Relaxed structures from a DFT study of interstitial Cl in GaAs (F-43m)

They can include metastable forms and reference structures, such as a clean host or a free molecule. Learned potentials proposed many of the starting structures, and made any amorphous part.

A periodic cell (As27ClGa27, charge -1), relaxed in r2SCAN:
55
Lattice="-8.502 0 8.502 0 8.502 8.502 -8.502 8.502 0" pbc="T T T"
Ga -0.014 0.008 0.015
Ga -2.848 2.843 0.04
Ga -5.69 5.68 0.055
Ga -2.841 0.057 2.845
Ga -5.683 2.845 2.848
Ga -8.478 5.681 2.846
Ga -2.846 5.682 2.847
Ga -0.039 2.843 2.851
Ga -5.682 8.486 2.851
As -4.266 4.265 4.269
As -7.101 7.102 4.271
As -9.927 9.933 4.271
Ga -5.687 0.057 5.691
Ga -8.489 2.843 5.683
Ga -2.846 2.846 5.685
Ga -11.349 5.701 5.686
Ga -5.687 5.684 5.689
Ga -0.054 5.678 5.693
Ga -8.521 8.511 5.694
Ga -2.85 8.487 5.683
Ga -5.701 11.339 5.704
As -7.101 4.263 7.105
As -9.922 7.102 7.111
As -4.267 7.101 7.105
As -12.761 9.931 7.107
As -7.112 9.908 7.117
As -9.928 12.755 7.109
Ga -5.683 2.84 8.489
Ga -8.516 5.685 8.522
Ga -2.842 5.68 8.481
Ga -11.339 8.507 8.514
Ga -5.692 8.508 8.525
Ga -8.515 11.327 8.518
As -12.762 12.764 9.806
As -9.931 4.26 9.935
As -12.765 7.1 9.933
As -7.103 7.097 9.932
As -15.596 9.931 9.94
As -9.912 9.904 9.92
As -4.266 9.932 9.93
As -7.105 12.757 9.931
As -9.936 15.594 9.94
Ga -8.51 8.505 11.345
Ga -11.328 11.336 11.325
Ga -5.676 5.692 11.354
As -9.931 7.098 12.769
As -12.766 9.822 12.767
As -7.103 9.931 12.766
As -15.725 12.769 12.777
Cl -12.766 12.782 12.766
As -9.809 12.768 12.764
As -12.766 15.745 12.771
As -9.936 9.932 15.598
As -15.596 15.594 15.599
As -12.772 12.771 15.728

A periodic cell (As27ClGa27, charge +1), relaxed in r2SCAN:
55
Lattice="-8.502 0 8.502 0 8.502 8.502 -8.502 8.502 0" pbc="T T T"
Ga -0.229 0.002 0.231
Ga -2.814 0.306 2.822
Ga -2.841 5.653 2.841
Ga -5.683 2.85 2.855
Ga -5.693 8.475 2.858
As -4.266 4.245 4.262
As -7.101 7.048 4.267
As -9.86 9.998 4.316
Ga -11.126 5.536 5.613
Ga -2.863 2.854 5.684
Ga -5.691 5.635 5.687
Ga -0.01 5.674 5.681
Ga -8.486 8.485 5.678
Ga -2.861 8.477 5.689
Ga -6.121 0.349 6.119
As -7.096 4.197 7.098
As -4.269 7.048 7.097
As -9.899 7.058 7.07
As -12.738 9.904 7.129
As -7.072 9.928 7.071
As -9.912 12.727 7.089
Ga -8.504 5.631 8.507
Ga -11.35 8.424 8.508
Ga -5.679 8.486 8.482
Ga -14.221 11.25 8.509
Ga -8.51 11.296 8.501
Ga -11.376 14.093 8.477
Ga -5.675 14.167 8.51
As -12.736 12.578 9.832
As -9.926 4.244 9.932
As -12.775 7.061 9.941
As -7.067 7.062 9.901
As -9.903 9.84 9.898
As -4.308 9.989 9.862
As -7.093 12.723 9.907
As -15.643 9.891 9.98
As -10.084 15.458 10.084
Ga -5.605 5.55 11.131
Ga -8.512 8.428 11.344
Ga -11.323 11.237 11.322
Ga -16.966 11.404 11.376
Ga -8.479 14.092 11.371
As -12.17 15.257 12.181
As -7.122 9.898 12.732
As -9.827 12.573 12.735
As -15.526 12.815 12.743
As -9.94 7.064 12.774
As -12.764 9.886 12.762
Cl -13.827 15.388 13.866
Ga -8.499 11.248 14.215
Ga -14.154 11.347 14.154
As -12.731 12.797 15.537
As -9.97 9.888 15.637
As -15.847 15.586 15.855
Ga -11.361 11.391 16.973

A periodic cell (As27ClGa27, atomic moments summing to 0.5 μB), relaxed in r2SCAN:
55
Lattice="-8.502 0 8.502 0 8.502 8.502 -8.502 8.502 0" pbc="T T T"
Ga -2.82 0.238 2.818
Ga -5.666 2.839 2.842
Ga -5.684 8.475 2.839
As -4.229 4.238 4.244
As -7.083 7.046 4.258
As -9.846 9.973 4.277
Ga -11.174 5.563 5.628
Ga -5.661 5.63 5.668
Ga -8.478 8.48 5.669
Ga -2.837 8.479 5.683
Ga -11.321 11.333 5.666
Ga -8.535 14.127 5.682
Ga -6.379 0.555 6.404
As -12.679 9.873 7.044
As -7.068 4.2 7.073
As -4.251 7.05 7.086
As -9.889 7.057 7.071
As -7.071 9.923 7.077
As -9.929 12.709 7.094
Ga -14.176 11.203 8.431
Ga -8.472 5.632 8.484
Ga -11.333 8.46 8.491
Ga -5.664 8.48 8.482
Ga -8.508 11.3 8.515
Ga -11.379 14.092 8.491
Ga -5.689 14.143 8.535
Ga -8.719 16.982 8.706
As -12.757 12.581 9.829
As -9.903 4.244 9.911
As -12.76 7.065 9.918
As -7.06 7.059 9.903
As -9.897 9.846 9.916
As -15.618 9.88 9.937
As -4.281 9.98 9.855
As -7.093 12.715 9.939
As -10.076 15.476 10.069
Ga -5.616 5.546 11.161
Ga -11.323 5.661 11.324
Ga -11.321 11.261 11.32
Ga -16.949 11.37 11.342
Ga -8.477 8.46 11.354
Ga -8.497 14.104 11.377
As -12.315 15.298 12.314
As -7.053 9.888 12.711
As -15.542 12.791 12.74
As -9.915 7.062 12.766
As -12.756 9.886 12.756
As -9.847 12.603 12.755
Cl -13.975 15.516 13.923
Ga -8.453 11.239 14.168
Ga -14.154 11.339 14.153
As -12.748 12.799 15.546
As -9.944 9.897 15.614
As -15.896 15.464 15.881
Ga -11.345 11.385 16.955

A periodic cell (As27ClGa27, charge +1), relaxed in r2SCAN:
55
Lattice="-8.502 0 8.502 0 8.502 8.502 -8.502 8.502 0" pbc="T T T"
Ga -8.498 8.498 0.021
Ga -5.853 8.531 3.06
As -4.232 4.221 4.241
As -9.935 9.989 4.201
As -7.206 6.985 4.4
Ga -5.614 5.61 5.692
Ga -2.838 8.501 5.683
Ga -8.443 8.797 5.666
Ga -11.311 11.36 5.689
As -9.309 6.76 6.539
As -6.952 4.075 7.048
As -4.24 7.069 7.092
As -12.76 9.903 7.057
As -9.913 12.779 7.091
As -7.002 10.018 7.156
Cl -10.876 6.926 8.272
Ga -11.285 2.855 8.486
Ga -8.247 5.515 8.456
Ga -14.158 5.71 8.517
Ga -5.623 8.502 8.51
Ga -14.134 11.259 8.54
Ga -8.515 11.385 8.514
Ga -11.341 14.16 8.52
Ga -11.762 8.864 8.953
As -9.866 4.291 9.879
As -7.05 7.079 9.894
As -4.208 9.943 9.903
As -12.744 12.72 9.929
As -7.049 12.749 9.914
As -9.908 15.569 9.923
As -15.603 9.905 9.969
As -9.89 9.945 9.969
As -12.976 7.099 10.194
Ga -8.489 2.894 11.315
Ga -8.502 8.45 11.332
Ga -2.815 8.502 11.313
Ga -5.652 11.312 11.326
Ga -8.509 14.122 11.306
Ga -14.152 14.158 11.332
Ga -11.313 5.669 11.352
Ga -11.36 11.294 11.353
As -7.048 9.859 12.726
As -9.873 12.623 12.672
As -12.714 15.582 12.73
As -9.922 7.084 12.771
As -12.784 9.928 12.816
As -15.558 12.761 12.765
Ga -11.251 14.086 13.979
Ga -8.471 11.253 14.147
Ga -14.101 11.436 14.228
Ga -16.988 14.172 14.162
Ga -14.165 16.943 14.17
As -9.902 9.898 15.591
As -12.657 12.847 15.599
As -15.596 15.581 15.601

A periodic cell (As27ClGa27, charge -1), relaxed in r2SCAN:
55
Lattice="-8.502 0 8.502 0 8.502 8.502 -8.502 8.502 0" pbc="T T T"
Ga -2.843 5.602 2.828
Ga -5.677 8.422 2.814
Ga -8.498 11.258 2.807
Cl -1.455 4.191 4.22
As -4.402 4.188 4.258
As -7.088 7.016 4.25
As -9.925 9.725 4.25
Ga -5.719 5.597 5.677
Ga -8.51 8.401 5.664
Ga -2.858 8.477 5.66
Ga -11.371 11.254 5.681
Ga -5.661 11.272 5.658
Ga -8.513 14.144 5.664
As -7.089 4.172 7.09
As -9.925 7.017 7.087
As -4.256 7.016 7.08
As -12.779 9.828 7.102
As -7.105 9.86 7.071
As -9.93 12.688 7.181
Ga -8.499 5.599 8.46
Ga -11.361 8.421 8.502
Ga -5.681 8.441 8.497
Ga -14.174 11.254 8.504
Ga -8.516 11.273 8.516
Ga -2.845 11.264 8.467
Ga -11.342 14.105 8.524
Ga -5.686 14.108 8.49
Ga -8.511 16.939 8.5
As -9.921 4.186 9.771
As -12.771 7.008 9.908
As -7.095 7.016 9.924
As -15.577 9.832 9.9
As -4.257 9.849 9.921
As -9.941 9.858 9.902
As -12.766 12.694 9.911
As -7.095 12.684 9.913
As -9.937 15.526 9.916
Ga -8.515 8.479 11.319
Ga -11.353 11.274 11.326
Ga -5.708 11.267 11.332
Ga -14.148 14.106 11.338
Ga -8.51 14.11 11.327
Ga -11.343 16.918 11.336
As -9.936 7.16 12.741
As -7.096 9.849 12.744
As -12.777 9.856 12.737
As -15.496 12.69 12.745
As -9.929 12.69 12.749
As -12.759 15.527 12.745
Ga -8.513 11.265 14.165
Ga -11.35 14.108 14.171
Ga -14.18 16.939 14.168
As -9.934 9.847 15.582
As -12.766 12.681 15.584
As -15.588 15.543 15.592

A periodic cell (As64ClGa64, charge -1), relaxed in r2SCAN:
129
Lattice="-11.336 0 11.336 0 11.336 11.336 -11.336 11.336 0" pbc="T T T"
Ga -5.663 5.663 0.046
Ga -8.508 8.508 0.047
As -7.085 7.085 4.247
As -12.753 12.753 4.245
As -4.252 4.251 4.252
As -9.919 9.918 4.25
Ga -5.661 0.051 5.661
Ga -5.669 5.668 5.669
Ga -0.048 5.662 5.662
Ga -14.122 8.508 5.661
Ga -8.502 8.501 5.668
Ga -11.337 11.34 5.666
Ga -8.507 14.126 5.662
Ga -14.165 14.169 5.667
As -7.085 4.246 7.085
As -9.922 7.085 7.085
As -4.248 7.085 7.085
As -12.74 9.935 7.084
As -7.085 9.921 7.085
As -9.932 12.742 7.086
As -15.569 12.766 7.084
As -12.764 15.572 7.087
Ga -8.51 0.05 8.509
Ga -14.124 5.662 8.506
Ga -8.501 5.668 8.501
Ga -16.992 8.52 8.513
Ga -11.34 8.503 8.502
Ga -5.668 8.501 8.502
Ga -0.048 8.508 8.508
Ga -14.165 11.34 8.508
Ga -8.504 11.338 8.503
Ga -5.663 14.126 8.505
Ga -17.003 14.165 8.503
Ga -11.341 14.163 8.509
Ga -14.167 17.003 8.504
Ga -8.521 16.991 8.519
As -9.918 4.252 9.917
As -12.741 7.085 9.933
As -7.085 7.084 9.922
As -15.564 9.941 9.941
As -9.915 9.914 9.915
As -4.251 9.918 9.919
As -7.086 12.742 9.932
As -18.422 12.766 9.936
As -12.753 12.751 9.922
As -15.59 15.588 9.915
As -9.941 15.564 9.941
As -12.764 18.42 9.934
Ga -11.338 5.667 11.337
Ga -14.164 8.508 11.341
Ga -8.503 8.503 11.34
Ga -16.998 11.34 11.34
Ga -11.333 11.332 11.334
Ga -5.667 11.34 11.336
Ga -19.839 14.169 11.339
Ga -14.172 14.17 11.334
Ga -8.509 14.163 11.341
Ga -17.001 17.002 11.339
Ga -11.341 16.996 11.341
Ga -14.168 19.838 11.338
As -9.935 7.085 12.739
As -7.084 9.935 12.739
As -18.419 15.572 12.741
As -15.571 18.42 12.742
As -12.753 4.245 12.752
As -15.571 7.085 12.764
As -18.422 9.936 12.766
As -12.752 9.921 12.753
As -21.26 12.754 12.753
As -15.584 12.75 12.753
As -9.922 12.751 12.753
As -4.245 12.753 12.752
As -12.752 15.581 12.753
As -7.087 15.572 12.763
As -9.934 18.421 12.763
As -12.753 21.26 12.752
Ga -8.508 5.662 14.122
Ga -5.661 8.508 14.122
Ga -14.168 5.666 14.167
Ga -17.004 8.503 14.165
Ga -11.34 8.508 14.165
Ga -19.839 11.34 14.169
Ga -14.172 11.332 14.172
Ga -8.508 11.34 14.165
Ga -22.662 14.181 14.18
Ga -16.997 14.164 14.164
Ga -11.333 14.169 14.172
Ga -5.667 14.17 14.165
Ga -14.164 16.996 14.164
Ga -8.504 17.003 14.166
Ga -11.339 19.838 14.167
Ga -14.18 22.662 14.179
As -18.42 18.421 15.451
As -12.765 7.085 15.57
As -15.59 9.914 15.589
As -9.94 9.94 15.564
As -18.419 12.742 15.572
As -12.752 12.751 15.584
As -7.084 12.766 15.569
As -21.246 15.597 15.596
As -15.564 15.563 15.564
As -9.915 15.589 15.589
As -12.742 18.42 15.571
As -15.595 21.247 15.595
Ga -14.166 8.503 17.003
Ga -8.513 8.517 16.993
Ga -17.002 11.338 17.001
Ga -11.34 11.34 16.998
Ga -14.164 14.164 16.996
Ga -8.503 14.165 17.002
Ga -16.986 16.991 16.985
Ga -11.339 17.003 17.001
As -12.766 9.935 18.421
As -15.573 12.742 18.418
As -9.936 12.767 18.421
As -18.421 15.459 18.42
As -12.742 15.572 18.418
As -21.39 18.421 18.421
Cl -18.422 18.433 18.419
As -15.453 18.421 18.42
As -18.421 21.395 18.421
Ga -14.17 11.34 19.839
Ga -11.34 14.17 19.838
As -15.597 15.597 21.244
As -21.247 21.247 21.246
As -12.754 12.753 21.26
As -18.421 18.421 21.387
Ga -14.181 14.181 22.661
Ga -22.662 22.663 22.662

A periodic cell (As64ClGa64, charge +1), relaxed in r2SCAN:
129
Lattice="-11.336 0 11.336 0 11.336 11.336 -11.336 11.336 0" pbc="T T T"
Ga -2.874 2.858 0.032
Ga -0.182 0.087 0.184
Ga -5.679 2.879 2.826
Ga -8.502 5.68 2.835
Ga -11.321 8.501 2.834
Ga -5.668 8.51 2.839
Ga -8.515 11.349 2.849
Ga -2.879 0.011 2.881
Ga -0.029 2.858 2.877
As -4.257 4.273 4.26
As -7.088 7.096 4.252
As -9.921 9.921 4.256
As -12.775 12.756 4.279
Ga -5.579 0.156 5.582
Ga -8.491 2.875 5.687
Ga -2.824 2.878 5.681
Ga -11.321 5.665 5.668
Ga -5.668 5.694 5.671
Ga -14.121 8.475 5.658
Ga -8.502 8.507 5.673
Ga -11.336 11.338 5.673
Ga -5.668 11.333 5.67
Ga -8.501 14.165 5.667
As -7.092 4.287 7.094
As -9.921 7.09 7.087
As -4.248 7.097 7.091
As -12.747 9.913 7.086
As -7.085 9.921 7.087
As -15.566 12.797 7.114
As -9.916 12.752 7.086
As -12.735 15.615 7.094
Ga -11.383 2.881 8.524
Ga -5.686 2.875 8.494
Ga -14.11 5.592 8.529
Ga -8.517 5.686 8.519
Ga -2.833 5.68 8.504
Ga -16.766 8.322 8.46
Ga -11.335 8.497 8.508
Ga -5.671 8.508 8.504
Ga -14.153 11.336 8.498
Ga -8.502 11.334 8.504
Ga -2.846 11.35 8.517
Ga -11.323 14.18 8.498
Ga -5.664 14.166 8.503
Ga -8.956 0.437 8.959
As -9.933 4.267 9.936
As -12.756 7.082 9.923
As -7.084 7.09 9.923
As -15.584 9.918 9.891
As -9.917 9.915 9.918
As -4.253 9.922 9.923
As -12.739 12.756 9.909
As -7.083 12.752 9.918
As -15.579 15.586 9.917
As -9.901 15.602 9.904
As -12.737 18.426 9.912
As -18.412 12.833 9.99
Ga -17.02 5.704 11.323
Ga -5.666 5.665 11.323
Ga -19.848 8.544 11.338
Ga -14.171 8.505 11.336
Ga -8.506 8.498 11.337
Ga -2.832 8.501 11.323
Ga -17.024 11.304 11.333
Ga -11.327 11.337 11.329
Ga -5.671 11.338 11.338
Ga -14.162 14.16 11.325
Ga -8.495 14.18 11.324
Ga -11.324 17.004 11.326
Ga -8.522 2.88 11.386
Ga -11.351 5.681 11.354
As -12.741 9.917 12.744
As -7.083 9.914 12.749
As -15.576 12.722 12.723
As -9.907 12.756 12.741
As -18.398 15.57 12.745
As -12.733 15.572 12.736
As -7.092 15.615 12.737
As -15.563 18.4 12.73
As -9.909 18.426 12.739
As -12.769 4.264 12.771
As -15.593 7.099 12.752
As -9.92 7.083 12.759
As -18.434 9.928 12.768
As -21.281 12.789 12.801
As -4.277 12.756 12.778
As -12.84 21.237 12.842
Ga -8.527 5.591 14.111
Ga -5.656 8.474 14.122
Ga -16.989 14.132 14.149
Ga -14.177 5.69 14.179
Ga -11.333 8.506 14.174
Ga -14.161 11.322 14.163
Ga -8.496 11.337 14.154
Ga -11.323 14.16 14.165
Ga -14.149 16.983 14.151
As -18.359 18.264 15.447
As -12.75 7.1 15.596
As -15.584 9.923 15.587
As -9.887 9.918 15.586
As -12.721 12.722 15.579
As -18.415 12.753 15.588
As -7.11 12.797 15.568
As -15.549 15.534 15.551
As -21.264 15.595 15.611
As -9.914 15.586 15.581
As -12.728 18.4 15.566
As -15.597 21.21 15.598
Ga -8.457 8.322 16.769
Ga -11.322 5.704 17.023
Ga -14.172 8.511 17.008
Ga -11.329 11.304 17.026
Ga -14.146 14.133 16.992
Ga -16.969 16.922 16.972
As -17.882 20.828 17.886
As -12.765 9.929 18.437
As -15.585 12.753 18.417
As -9.987 12.833 18.414
As -18.415 15.578 18.417
As -12.743 15.571 18.401
As -15.445 18.265 18.361
As -21.214 18.467 18.409
Cl -19.453 21.162 19.455
Ga -19.818 17.021 19.821
Ga -11.335 8.543 19.851
As -18.407 18.468 21.217
As -12.798 12.79 21.283
As -15.607 15.595 21.267
As -21.49 21.32 21.493

A periodic cell (As64ClGa64, atomic moments summing to 0.5 μB), relaxed in r2SCAN:
129
Lattice="-11.336 0 11.336 0 11.336 11.336 -11.336 11.336 0" pbc="T T T"
Ga -2.859 2.858 0.014
Ga -8.531 8.525 0.023
Ga -0.178 0.067 0.174
Ga -5.674 2.884 2.818
Ga -8.513 5.682 2.841
Ga -11.34 8.506 2.841
Ga -8.52 11.352 2.837
Ga -2.887 0.014 2.883
Ga -0.016 2.857 2.854
As -4.252 4.28 4.25
As -7.09 7.103 4.246
As -9.928 9.929 4.253
As -12.77 12.767 4.262
Ga -5.613 0.15 5.61
Ga -8.512 2.881 5.677
Ga -2.819 2.882 5.669
Ga -11.342 5.675 5.674
Ga -5.668 5.699 5.666
Ga -14.15 8.496 5.666
Ga -8.505 8.515 5.668
Ga -11.342 11.349 5.668
As -7.084 4.285 7.083
As -9.921 7.095 7.083
As -4.248 7.103 7.088
As -12.751 9.925 7.085
As -7.087 9.929 7.084
As -15.568 12.812 7.101
As -9.921 12.762 7.085
As -12.741 15.623 7.091
Ga -5.674 2.879 8.509
Ga -14.132 5.619 8.518
Ga -8.514 5.682 8.512
Ga -2.843 5.681 8.511
Ga -16.823 8.371 8.478
Ga -11.337 8.505 8.505
Ga -5.67 8.515 8.503
Ga -0.024 8.523 8.529
Ga -14.163 11.349 8.494
Ga -8.504 11.344 8.502
Ga -2.839 11.352 8.518
Ga -11.331 14.189 8.499
Ga -9.172 0.612 9.173
As -9.926 4.258 9.923
As -12.756 7.087 9.92
As -7.085 7.095 9.92
As -15.58 9.927 9.899
As -9.921 9.927 9.919
As -4.255 9.929 9.925
As -12.748 12.766 9.912
As -7.087 12.763 9.92
As -15.584 15.604 9.925
As -9.911 15.61 9.91
As -12.762 18.417 9.922
As -18.375 12.819 9.969
Ga -17.021 5.712 11.322
Ga -11.338 5.678 11.337
Ga -5.676 5.673 11.34
Ga -14.168 8.514 11.332
Ga -8.507 8.505 11.335
Ga -2.843 8.506 11.336
Ga -17.011 11.331 11.331
Ga -11.335 11.348 11.335
Ga -5.671 11.349 11.341
Ga -14.174 14.171 11.333
Ga -8.501 14.19 11.33
Ga -11.339 17.007 11.338
Ga -19.825 14.199 11.355
As -15.593 7.109 12.749
As -12.75 9.928 12.749
As -7.088 9.925 12.75
As -15.579 12.736 12.739
As -9.914 12.766 12.747
As -12.749 15.58 12.749
As -7.094 15.626 12.739
As -15.58 18.416 12.746
As -12.763 4.27 12.76
As -9.921 7.087 12.755
As -18.434 9.937 12.755
As -21.271 12.786 12.775
As -4.267 12.768 12.769
As -18.409 15.582 12.757
As -9.924 18.419 12.761
As -12.852 21.241 12.849
Ga -8.52 5.616 14.126
Ga -5.667 8.495 14.147
Ga -14.171 5.697 14.169
Ga -17.009 8.523 14.168
Ga -11.332 8.514 14.169
Ga -14.168 11.339 14.169
Ga -8.496 11.35 14.162
Ga -16.998 14.149 14.155
Ga -11.333 14.171 14.175
Ga -14.165 16.996 14.164
As -18.381 18.305 15.482
As -12.751 7.108 15.591
As -15.588 9.93 15.587
As -9.899 9.927 15.581
As -12.738 12.734 15.58
As -18.424 12.757 15.584
As -7.104 12.814 15.569
As -15.566 15.55 15.564
As -21.267 15.6 15.601
As -9.926 15.605 15.584
As -12.749 18.417 15.579
As -15.61 21.243 15.608
Ga -8.478 8.365 16.817
Ga -11.324 5.708 17.018
Ga -14.169 8.522 17.007
Ga -17.005 11.345 17.004
Ga -11.328 11.331 17.015
Ga -14.157 14.149 16.996
Ga -19.84 14.175 17
Ga -16.983 16.95 16.982
As -17.959 20.87 17.957
As -12.757 9.936 18.432
As -15.586 12.757 18.422
As -9.974 12.826 18.38
As -18.423 15.587 18.421
As -12.764 15.587 18.407
As -15.488 18.309 18.382
As -21.235 18.468 18.419
Cl -19.552 21.279 19.523
Ga -17.002 14.175 19.839
Ga -11.364 14.205 19.823
Ga -19.828 17.029 19.826
As -18.423 18.472 21.232
As -12.78 12.789 21.269
As -15.606 15.602 21.266
As -21.526 21.229 21.523

A periodic cell (As64ClGa64, charge -1), relaxed in r2SCAN:
129
Lattice="-11.336 0 11.336 0 11.336 11.336 -11.336 11.336 0" pbc="T T T"
Ga -2.838 5.667 2.827
As -4.266 4.264 4.248
As -7.072 7.072 4.248
Cl -9.933 12.762 4.236
As -9.917 9.794 4.253
As -12.897 12.754 4.254
Ga -8.499 2.837 5.671
Ga -2.892 2.838 5.679
Ga -11.339 5.667 5.67
Ga -5.668 5.67 5.664
Ga -8.497 8.455 5.672
Ga -2.839 8.501 5.663
Ga -11.361 11.321 5.687
As -7.081 4.255 7.09
As -9.922 7.073 7.098
As -4.253 7.087 7.085
As -12.78 9.891 7.111
As -7.094 9.926 7.076
As -15.603 12.746 7.102
As -12.749 15.58 7.076
As -9.923 12.757 7.213
Ga -14.173 5.667 8.504
Ga -8.506 5.67 8.503
Ga -11.343 8.494 8.508
Ga -5.677 8.511 8.493
Ga -14.176 11.327 8.508
Ga -8.5 11.33 8.542
Ga -2.839 11.34 8.502
Ga -17.002 14.166 8.505
Ga -11.346 14.177 8.549
Ga -14.164 16.997 8.491
Ga -11.334 19.835 8.503
As -9.922 4.263 9.904
As -12.754 7.081 9.921
As -7.084 7.087 9.917
As -15.588 9.916 9.918
As -9.923 9.907 9.929
As -4.252 9.918 9.918
As -18.404 12.746 9.903
As -12.769 12.751 9.931
As -7.075 12.755 9.928
As -15.588 15.591 9.918
As -9.919 15.602 9.93
As -12.757 18.421 9.917
Ga -8.49 2.839 11.279
Ga -11.343 5.667 11.332
Ga -14.173 8.496 11.334
Ga -8.507 8.501 11.331
Ga -16.998 11.326 11.331
Ga -11.34 11.333 11.335
Ga -5.668 11.34 11.331
Ga -14.174 14.168 11.332
Ga -8.502 14.171 11.333
Ga -17.014 16.997 11.343
Ga -11.334 17.008 11.334
Ga -14.163 19.846 11.343
As -21.252 12.754 12.607
As -12.772 4.268 12.734
As -9.925 7.1 12.736
As -18.395 9.891 12.726
As -7.081 9.915 12.746
As -15.575 12.75 12.738
As -4.265 12.754 12.739
As -12.758 15.593 12.748
As -7.086 15.587 12.75
As -15.588 18.422 12.75
As -9.917 18.41 12.741
As -15.586 7.081 12.752
As -12.756 9.917 12.75
As -9.921 12.753 12.752
As -18.429 15.58 12.758
As -12.747 21.261 12.76
Ga -19.82 11.322 14.144
Ga -11.342 2.842 14.161
Ga -8.495 5.722 14.159
Ga -16.998 8.494 14.163
Ga -11.339 8.504 14.167
Ga -14.171 11.333 14.166
Ga -8.499 11.333 14.164
Ga -2.884 11.326 14.164
Ga -16.956 14.176 14.161
Ga -11.34 14.174 14.165
Ga -5.67 14.17 14.166
Ga -14.172 17.008 14.172
Ga -8.5 17.003 14.167
Ga -17.003 19.835 14.172
Ga -11.34 19.794 14.166
As -12.77 7.099 15.581
As -15.576 9.907 15.582
As -9.92 9.922 15.586
As -18.293 12.757 15.583
As -12.753 12.753 15.585
As -7.087 12.753 15.586
As -15.575 15.602 15.588
As -9.919 15.586 15.587
As -21.257 15.733 15.585
As -18.408 18.435 15.589
As -12.765 18.409 15.589
As -15.602 21.24 15.589
Ga -11.348 5.722 17.01
Ga -8.502 8.502 17.004
Ga -16.963 11.329 17.005
Ga -11.342 11.332 17.007
Ga -19.828 14.196 17.015
Ga -14.172 14.171 17.004
Ga -17.001 17.009 17.008
Ga -14.177 19.831 17.008
Ga -17.007 22.667 17.005
As -12.759 9.915 18.425
As -15.578 12.754 18.431
As -9.92 12.753 18.419
As -18.399 15.61 18.442
As -12.756 15.587 18.42
As -21.254 18.435 18.434
As -15.587 18.418 18.42
As -18.42 21.251 18.422
Ga -17.001 14.174 19.841
Ga -11.34 14.17 19.836
Ga -19.835 17.008 19.84
Ga -17.003 19.832 19.839
Ga -19.837 22.668 19.835
As -12.766 12.754 21.241
As -21.253 21.24 21.24
As -15.587 15.584 21.256
As -18.423 18.418 21.254
Ga -11.343 11.325 22.622
Ga -14.173 14.172 22.669
Ga -17.002 17.003 22.669
Ga -19.834 19.831 22.665

A periodic cell (As64ClGa64, charge +1), relaxed in r2SCAN:
129
Lattice="-11.336 0 11.336 0 11.336 11.336 -11.336 11.336 0" pbc="T T T"
Ga -8.505 8.504 0.006
Ga -14.155 11.325 2.828
Ga -5.709 8.512 2.88
As -4.225 4.231 4.234
As -9.941 9.964 4.226
As -12.748 12.756 4.245
As -7.092 7.037 4.266
Ga -8.409 8.665 5.583
Ga -5.621 5.631 5.664
Ga 0 5.672 5.674
Ga -2.836 8.504 5.676
Ga -11.321 11.377 5.682
Ga -14.157 14.165 5.671
As -9.378 6.677 6.549
As -6.94 4.088 7.039
As -4.245 7.076 7.083
As -12.825 10.003 7.073
As -7.055 9.965 7.116
As -15.578 12.735 7.068
As -9.92 12.787 7.094
As -12.755 15.591 7.089
Cl -10.944 7.02 8.136
Ga -11.311 2.847 8.484
Ga -8.264 5.496 8.457
Ga -14.165 5.703 8.512
Ga -17.014 8.514 8.522
Ga -5.645 8.5 8.5
Ga -19.833 11.329 8.508
Ga -14.22 11.383 8.527
Ga -8.513 11.377 8.499
Ga -16.944 14.085 8.536
Ga -11.349 14.184 8.52
Ga -14.172 16.997 8.51
Ga -8.503 17.009 8.508
Ga -11.335 19.834 8.506
Ga -11.799 8.959 8.964
As -9.896 4.295 9.877
As -7.074 7.079 9.894
As -4.232 9.922 9.91
As -18.436 12.751 9.937
As -12.764 12.764 9.94
As -7.072 12.756 9.921
As -15.586 15.576 9.924
As -9.916 15.59 9.926
As -12.749 18.413 9.92
As -15.629 9.953 9.95
As -9.908 10.004 10
As -12.981 7.144 10.154
Ga -11.326 0.01 11.326
Ga -14.155 2.834 11.329
Ga -8.514 2.864 11.322
Ga -11.336 5.705 11.338
Ga -8.518 8.467 11.333
Ga -5.656 11.326 11.328
Ga -8.498 14.166 11.329
Ga -16.999 16.998 11.338
Ga -11.338 16.997 11.342
Ga -14.16 19.836 11.331
Ga -17.04 11.355 11.375
Ga -11.353 11.384 11.399
Ga -14.183 14.176 11.357
Ga -14.348 8.588 11.524
As -12.741 4.26 12.74
As -7.075 9.891 12.727
As -4.232 12.741 12.741
As -21.259 12.779 12.738
As -7.061 15.566 12.735
As -15.573 18.414 12.747
As -12.738 21.256 12.741
As -15.67 7.064 12.844
As -9.928 7.093 12.774
As -18.443 9.919 12.778
As -12.777 9.954 12.808
As -9.892 12.737 12.754
As -15.599 12.762 12.774
As -18.423 15.594 12.754
As -12.75 15.577 12.759
As -9.911 18.411 12.752
Ga -11.362 14.087 14.119
Ga -8.491 16.968 14.129
Ga -11.332 2.845 14.168
Ga -14.153 5.665 14.174
Ga -11.349 8.513 14.188
Ga -8.486 11.298 14.157
Ga -19.843 11.38 14.159
Ga -14.203 11.355 14.216
Ga -5.648 14.15 14.157
Ga -17.005 14.186 14.18
Ga -19.832 17.006 14.176
Ga -14.164 16.999 14.173
Ga -16.992 19.823 14.162
Ga -11.326 19.835 14.153
As -9.861 15.425 15.45
As -12.758 7.087 15.596
As -15.608 9.918 15.616
As -9.915 9.918 15.592
As -7.048 12.702 15.559
As -18.422 12.771 15.596
As -12.764 12.753 15.611
As -21.257 15.597 15.59
As -15.58 15.596 15.598
As -18.416 18.425 15.59
As -12.721 18.415 15.583
As -15.556 21.227 15.581
Ga -11.282 16.832 16.771
Ga -11.336 11.331 17.007
Ga -16.988 11.379 17.017
Ga -8.467 14.092 16.979
Ga -19.83 14.193 17.005
Ga -14.149 14.202 17.024
Ga -17.002 17.008 17.008
Ga -19.836 19.834 17.009
Ga -14.164 19.803 17.023
Ga -16.982 22.634 16.996
As -12.749 9.915 18.423
As -9.908 12.741 18.418
As -15.565 12.78 18.431
As -18.415 15.597 18.432
As -12.703 15.633 18.407
As -21.255 18.421 18.425
As -15.598 18.429 18.44
As -18.418 21.254 18.423
Ga -14.153 11.347 19.834
Ga -16.993 14.18 19.841
As -12.733 12.77 21.242
As -15.567 15.594 21.251
As -18.422 18.422 21.266
As -21.252 21.251 21.256
Ga -17 17 22.663
